Relaxed structures: Pt2CuAl

In Pt2CuAl, one Cu atom in 8 was replaced by Be, Sc or Rh. All runs used one cell of 32 atoms, in which the atoms and the lattice relaxed.

Pt2CuAl (P4/mmm), relaxed in SG4 (VASP):
{"group": "P4/mmm", "cell": {"a": 3.94, "c": 3.501}, "sites": [["Al", "1c", 0.5, 0.5, 0], ["Cu", "1a", 0, 0, 0], ["Pt", "2e", 0, 0.5, 0.5]]}

Pt2CuAl (P4/mmm), relaxed in r2SCAN+D3(BJ)+SOC (our DFT code):
{"group": "P4/mmm", "cell": {"a": 3.94, "c": 3.48}, "sites": [["Al", "1c", 0.5, 0.5, 0], ["Cu", "1a", 0, 0, 0], ["Pt", "2e", 0, 0.5, 0.5]]}

Be substituting for Cu in Pt2CuAl (P4/mmm), 1 in 8, relaxed in r2SCAN (our DFT code):
{"group": "I4/mmm", "cell": {"a": 7.934, "c": 13.89}, "sites": [["Al", "8f", 0.25, 0.25, 0.25], ["Al", "8h", 0.246, 0.246, 0.5], ["Be", "2a", 0, 0, 0], ["Cu", "2b", 0, 0, 0.5], ["Cu", "4c", 0, 0.5, 0], ["Cu", "4d", 0, 0.5, 0.25], ["Cu", "4e", 0, 0, 0.2486], ["Pt", "16n", 0, 0.2466, 0.12], ["Pt", "16n", 0, 0.2506, 0.3739]]}

Be substituting for Cu in Pt2CuAl (P4/mmm), 1 in 8, relaxed in PBEsol (our DFT code):
{"group": "I4/mmm", "cell": {"a": 7.888, "c": 13.909}, "sites": [["Al", "8f", 0.25, 0.25, 0.25], ["Al", "8h", 0.2458, 0.2458, 0.5], ["Be", "2a", 0, 0, 0], ["Cu", "2b", 0, 0, 0.5], ["Cu", "4c", 0, 0.5, 0], ["Cu", "4d", 0, 0.5, 0.25], ["Cu", "4e", 0, 0, 0.2484], ["Pt", "16n", 0, 0.2468, 0.1201], ["Pt", "16n", 0, 0.2506, 0.3738]]}

Be substituting for Cu in Pt2CuAl (P4/mmm), 1 in 8, relaxed in SG4 (VASP):
{"group": "I4/mmm", "cell": {"a": 7.882, "c": 13.903}, "sites": [["Al", "8f", 0.25, 0.25, 0.25], ["Al", "8h", 0.2459, 0.2459, 0.5], ["Be", "2a", 0, 0, 0], ["Cu", "2b", 0, 0, 0.5], ["Cu", "4c", 0, 0.5, 0], ["Cu", "4d", 0, 0.5, 0.25], ["Cu", "4e", 0, 0, 0.2485], ["Pt", "16n", 0, 0.2468, 0.1202], ["Pt", "16n", 0, 0.2505, 0.3739]]}

Be substituting for Cu in Pt2CuAl (P4/mmm), 1 in 8, relaxed in r2SCAN+D3(BJ)+SOC (our DFT code):
{"group": "I4/mmm", "cell": {"a": 7.875, "c": 13.845}, "sites": [["Al", "8f", 0.25, 0.25, 0.25], ["Al", "8h", 0.2461, 0.2461, 0.5], ["Be", "2a", 0, 0, 0], ["Cu", "2b", 0, 0, 0.5], ["Cu", "4c", 0, 0.5, 0], ["Cu", "4d", 0, 0.5, 0.25], ["Cu", "4e", 0, 0, 0.2486], ["Pt", "16n", 0, 0.2468, 0.1202], ["Pt", "16n", 0, 0.2505, 0.3739]]}

Be substituting for Cu in Pt2CuAl (P4/mmm), 1 in 8, relaxed in HSE06 (our DFT code):
{"group": "I4/mmm", "cell": {"a": 7.954, "c": 13.828}, "sites": [["Al", "8f", 0.25, 0.25, 0.25], ["Al", "8h", 0.2457, 0.2457, 0.5], ["Be", "2a", 0, 0, 0], ["Cu", "2b", 0, 0, 0.5], ["Cu", "4c", 0, 0.5, 0], ["Cu", "4d", 0, 0.5, 0.25], ["Cu", "4e", 0, 0, 0.2486], ["Pt", "16n", 0, 0.2461, 0.1195], ["Pt", "16n", 0, 0.2506, 0.3739]]}

Sc substituting for Cu in Pt2CuAl (P4/mmm), 1 in 8, relaxed in r2SCAN (our DFT code):
{"group": "I4/mmm", "cell": {"a": 7.985, "c": 14.081}, "sites": [["Al", "8f", 0.25, 0.25, 0.25], ["Al", "8h", 0.24, 0.24, 0.5], ["Cu", "2b", 0, 0, 0.5], ["Cu", "4c", 0, 0.5, 0], ["Cu", "4d", 0, 0.5, 0.25], ["Cu", "4e", 0, 0, 0.2475], ["Pt", "16n", 0, 0.2489, 0.3734], ["Pt", "16n", 0, 0.2549, 0.1259], ["Sc", "2a", 0, 0, 0]]}

Sc substituting for Cu in Pt2CuAl (P4/mmm), 1 in 8, relaxed in PBEsol (our DFT code):
{"group": "I4/mmm", "cell": {"a": 7.935, "c": 14.099}, "sites": [["Al", "8f", 0.25, 0.25, 0.25], ["Al", "8h", 0.2405, 0.2405, 0.5], ["Cu", "2b", 0, 0, 0.5], ["Cu", "4c", 0, 0.5, 0], ["Cu", "4d", 0, 0.5, 0.25], ["Cu", "4e", 0, 0, 0.2476], ["Pt", "16n", 0, 0.249, 0.3734], ["Pt", "16n", 0, 0.2548, 0.1257], ["Sc", "2a", 0, 0, 0]]}

Sc substituting for Cu in Pt2CuAl (P4/mmm), 1 in 8, relaxed in SG4 (VASP):
{"group": "I4/mmm", "cell": {"a": 7.928, "c": 14.1}, "sites": [["Al", "8f", 0.25, 0.25, 0.25], ["Al", "8h", 0.2407, 0.2407, 0.5], ["Cu", "2b", 0, 0, 0.5], ["Cu", "4c", 0, 0.5, 0], ["Cu", "4d", 0, 0.5, 0.25], ["Cu", "4e", 0, 0, 0.2476], ["Pt", "16n", 0, 0.2489, 0.3734], ["Pt", "16n", 0, 0.2549, 0.1258], ["Sc", "2a", 0, 0, 0]]}

Sc substituting for Cu in Pt2CuAl (P4/mmm), 1 in 8, relaxed in r2SCAN+D3(BJ)+SOC (our DFT code):
{"group": "I4/mmm", "cell": {"a": 7.925, "c": 14.035}, "sites": [["Al", "8f", 0.25, 0.25, 0.25], ["Al", "8h", 0.2404, 0.2404, 0.5], ["Cu", "2b", 0, 0, 0.5], ["Cu", "4c", 0, 0.5, 0], ["Cu", "4d", 0, 0.5, 0.25], ["Cu", "4e", 0, 0, 0.2477], ["Pt", "16n", 0, 0.249, 0.3734], ["Pt", "16n", 0, 0.2548, 0.1259], ["Sc", "2a", 0, 0, 0]]}

Sc substituting for Cu in Pt2CuAl (P4/mmm), 1 in 8, relaxed in HSE06 (our DFT code):
{"group": "I4/mmm", "cell": {"a": 8.0, "c": 14.044}, "sites": [["Al", "8f", 0.25, 0.25, 0.25], ["Al", "8h", 0.24, 0.24, 0.5], ["Cu", "2b", 0, 0, 0.5], ["Cu", "4c", 0, 0.5, 0], ["Cu", "4d", 0, 0.5, 0.25], ["Cu", "4e", 0, 0, 0.2478], ["Pt", "16n", 0, 0.2491, 0.3735], ["Pt", "16n", 0, 0.2544, 0.1258], ["Sc", "2a", 0, 0, 0]]}

Rh substituting for Cu in Pt2CuAl (P4/mmm), 1 in 8, relaxed in r2SCAN (our DFT code):
{"group": "I4/mmm", "cell": {"a": 7.888, "c": 14.248}, "sites": [["Al", "8f", 0.25, 0.25, 0.25], ["Al", "8h", 0.2441, 0.2441, 0], ["Cu", "2b", 0, 0, 0.5], ["Cu", "4c", 0, 0.5, 0], ["Cu", "4d", 0, 0.5, 0.25], ["Cu", "4e", 0, 0, 0.2531], ["Pt", "16n", 0, 0.2505, 0.3766], ["Pt", "16n", 0, 0.2514, 0.1298], ["Rh", "2a", 0, 0, 0]]}

Rh substituting for Cu in Pt2CuAl (P4/mmm), 1 in 8, relaxed in PBEsol (our DFT code):
{"group": "I4/mmm", "cell": {"a": 7.841, "c": 14.267}, "sites": [["Al", "8f", 0.25, 0.25, 0.25], ["Al", "8h", 0.2443, 0.2443, 0], ["Cu", "2b", 0, 0, 0.5], ["Cu", "4c", 0, 0.5, 0], ["Cu", "4d", 0, 0.5, 0.25], ["Cu", "4e", 0, 0, 0.253], ["Pt", "16n", 0, 0.2504, 0.3766], ["Pt", "16n", 0, 0.2514, 0.1295], ["Rh", "2a", 0, 0, 0]]}

Rh substituting for Cu in Pt2CuAl (P4/mmm), 1 in 8, relaxed in SG4 (VASP):
{"group": "I4/mmm", "cell": {"a": 7.832, "c": 14.27}, "sites": [["Al", "8f", 0.25, 0.25, 0.25], ["Al", "8h", 0.2446, 0.2446, 0], ["Cu", "2b", 0, 0, 0.5], ["Cu", "4c", 0, 0.5, 0], ["Cu", "4d", 0, 0.5, 0.25], ["Cu", "4e", 0, 0, 0.2529], ["Pt", "16n", 0, 0.2504, 0.3764], ["Pt", "16n", 0, 0.2513, 0.1293], ["Rh", "2a", 0, 0, 0]]}

Rh substituting for Cu in Pt2CuAl (P4/mmm), 1 in 8, relaxed in r2SCAN+D3(BJ)+SOC (our DFT code):
{"group": "I4/mmm", "cell": {"a": 7.835, "c": 14.188}, "sites": [["Al", "8f", 0.25, 0.25, 0.25], ["Al", "8h", 0.2445, 0.2445, 0], ["Cu", "2b", 0, 0, 0.5], ["Cu", "4c", 0, 0.5, 0], ["Cu", "4d", 0, 0.5, 0.25], ["Cu", "4e", 0, 0, 0.253], ["Pt", "16n", 0, 0.2505, 0.3766], ["Pt", "16n", 0, 0.2515, 0.1296], ["Rh", "2a", 0, 0, 0]]}

Rh substituting for Cu in Pt2CuAl (P4/mmm), 1 in 8, relaxed in HSE06 (our DFT code):
{"group": "I4/mmm", "cell": {"a": 7.895, "c": 14.223}, "sites": [["Al", "8f", 0.25, 0.25, 0.25], ["Al", "8h", 0.2432, 0.2432, 0], ["Cu", "2b", 0, 0, 0.5], ["Cu", "4c", 0, 0.5, 0], ["Cu", "4d", 0, 0.5, 0.25], ["Cu", "4e", 0, 0, 0.2532], ["Pt", "16n", 0, 0.2506, 0.3765], ["Pt", "16n", 0, 0.251, 0.1295], ["Rh", "2a", 0, 0, 0]]}
